Crystal record: Lu6Co2In (Immm)

The starting structure is Materials Project mp-1210681.

Method
VASP relaxed the atoms and the lattice in PBE, with PBE PAW potentials (Co, In_d, Lu_3), a 520 eV cutoff, Gaussian smearing of 0.1 eV and 4×4×4 k-points along the computed cell's own vectors. The spins are collinear and spin–orbit coupling is left out, so no moment has an orbital part. An atom's moment is the part within a sphere round it, so the atoms' moments needn't add up to the cell's.

Computing times, on virtual CPUs of a shared Intel Xeon server
Method | k-points | Work | Runs | Total CPU time
PBE (VASP) | 4×4×4 | 1 cell of 18 atoms, relaxed | 5 | 6.9 h
A total includes any relaxation, mostly from another method's geometry, and further runs for band edges, spin states, other properties or references, whose cells and meshes can differ.

The PBE formation energy is against the pure elements, each relaxed by the same method, and has no fitted corrections. In a test on known compounds, such values lay typically 0.05 eV per atom from measured enthalpies, and over 0.18 in one case of ten. It doesn't show whether the crystal is stable against other compounds.

Structure
The crystal is orthorhombic, Immm (No. 71), with a = 9.228 Å, b = 9.358 Å, c = 9.769 Å. These and the sites are of the conventional cell, and the computed one has 18 atoms.

Element | Site | Position | Spin moment in PBE (μB)
Co | 4g | 0, 0.3774, 0 | 0.00
Co | 4j | 1/2, 0, 0.1141 | 0.00
In | 2c | 0, 0, 1/2 | 0.00
In | 2a | 0, 0, 0 | 0.00
Lu | 8l | 0, 0.2143, 0.2325 | 0.00
Lu | 8n | 0.2883, 0.1879, 0 | 0.00
Lu | 8m | 0.3015, 0, 0.3152 | 0.00

Results
Net spin moment of the 18-atom cell: PBE gives 0.00 μB
Formation energy: PBE gives −0.314 eV/atom
Volume: PBE gives 23.43 Å³ per atom

In PBE the state given has no atom with a moment of 0.1 μB or more, and no gap or one of under 0.1 eV. Its spins started with sizes of 2.5 μB on Co. The crystal was first relaxed from a start with parallel spins, and two other patterns of signs were then tried at that geometry. Both ended with much the same moments as the first. An order that wasn't tried may lie lower. The relaxation kept the symmetry of the atoms and their starting spins. Any distortions of under 0.02 Å were then averaged out.